Relaxed structures: Mg2Sc6O

In Mg2Sc6O, every O atom was replaced by C or N. Each began in the structure of Mg2Sc6O, and the atoms and the lattice relaxed within its symmetry.

Mg2Sc6O (Fm-3m), relaxed in r2SCAN+rVV10 (VASP):
{"group": "Fm-3m", "cell": {"a": 9.081}, "sites": [["Mg", "8c", 0.25, 0.25, 0.25], ["O", "4a", 0, 0, 0], ["Sc", "24e", 0, 0, 0.2456]]}

Mg2Sc6O (Fm-3m), relaxed in mBEEF (VASP):
{"group": "Fm-3m", "cell": {"a": 9.134}, "sites": [["Mg", "8c", 0.25, 0.25, 0.25], ["O", "4a", 0, 0, 0], ["Sc", "24e", 0, 0, 0.2452]]}

Mg2Sc6O (Fm-3m), relaxed in HISS (our DFT code):
{"group": "Fm-3m", "cell": {"a": 9.113}, "sites": [["Mg", "8c", 0.25, 0.25, 0.25], ["O", "4a", 0, 0, 0], ["Sc", "24e", 0, 0, 0.2439]]}

Mg2Sc6C (Fm-3m), relaxed in r2SCAN+rVV10 (VASP):
{"group": "Fm-3m", "cell": {"a": 9.224}, "sites": [["C", "4a", 0, 0, 0], ["Mg", "8c", 0.25, 0.25, 0.25], ["Sc", "24e", 0, 0, 0.2444]]}

Mg2Sc6C (Fm-3m), relaxed in mBEEF (VASP):
{"group": "Fm-3m", "cell": {"a": 9.262}, "sites": [["C", "4a", 0, 0, 0], ["Mg", "8c", 0.25, 0.25, 0.25], ["Sc", "24e", 0, 0, 0.2447]]}

Mg2Sc6C (Fm-3m), relaxed in HISS (our DFT code):
{"group": "Fm-3m", "cell": {"a": 9.238}, "sites": [["C", "4a", 0, 0, 0], ["Mg", "8c", 0.25, 0.25, 0.25], ["Sc", "24e", 0, 0, 0.243]]}

Mg2Sc6N (Fm-3m), relaxed in r2SCAN+rVV10 (VASP):
{"group": "Fm-3m", "cell": {"a": 9.12}, "sites": [["Mg", "8c", 0.25, 0.25, 0.25], ["N", "4a", 0, 0, 0], ["Sc", "24e", 0, 0, 0.243]]}

Mg2Sc6N (Fm-3m), relaxed in mBEEF (VASP):
{"group": "Fm-3m", "cell": {"a": 9.144}, "sites": [["Mg", "8c", 0.25, 0.25, 0.25], ["N", "4a", 0, 0, 0], ["Sc", "24e", 0, 0, 0.2438]]}

Mg2Sc6N (Fm-3m), relaxed in HISS (our DFT code):
{"group": "Fm-3m", "cell": {"a": 9.139}, "sites": [["Mg", "8c", 0.25, 0.25, 0.25], ["N", "4a", 0, 0, 0], ["Sc", "24e", 0, 0, 0.2412]]}

Mg2Sc6C (Fm-3m), held on the lattice of Mg2Sc6O, relaxed in r2SCAN+rVV10 (VASP):
{"group": "Fm-3m", "cell": {"a": 9.081}, "sites": [["C", "4a", 0, 0, 0], ["Mg", "8c", 0.25, 0.25, 0.25], ["Sc", "24e", 0, 0, 0.246]]}

Mg2Sc6C (Fm-3m), held on the lattice of Mg2Sc6O, relaxed in mBEEF (VASP):
{"group": "Fm-3m", "cell": {"a": 9.134}, "sites": [["C", "4a", 0, 0, 0], ["Mg", "8c", 0.25, 0.25, 0.25], ["Sc", "24e", 0, 0, 0.2459]]}

Mg2Sc6C (Fm-3m), held on the lattice of Mg2Sc6O, relaxed in HSE06 (our DFT code):
{"group": "Fm-3m", "cell": {"a": 9.104}, "sites": [["C", "4a", 0, 0, 0], ["Mg", "8c", 0.25, 0.25, 0.25], ["Sc", "24e", 0, 0, 0.2447]]}

Mg2Sc6C (Fm-3m), held on the lattice of Mg2Sc6O, relaxed in HISS (our DFT code):
{"group": "Fm-3m", "cell": {"a": 9.113}, "sites": [["C", "4a", 0, 0, 0], ["Mg", "8c", 0.25, 0.25, 0.25], ["Sc", "24e", 0, 0, 0.2445]]}
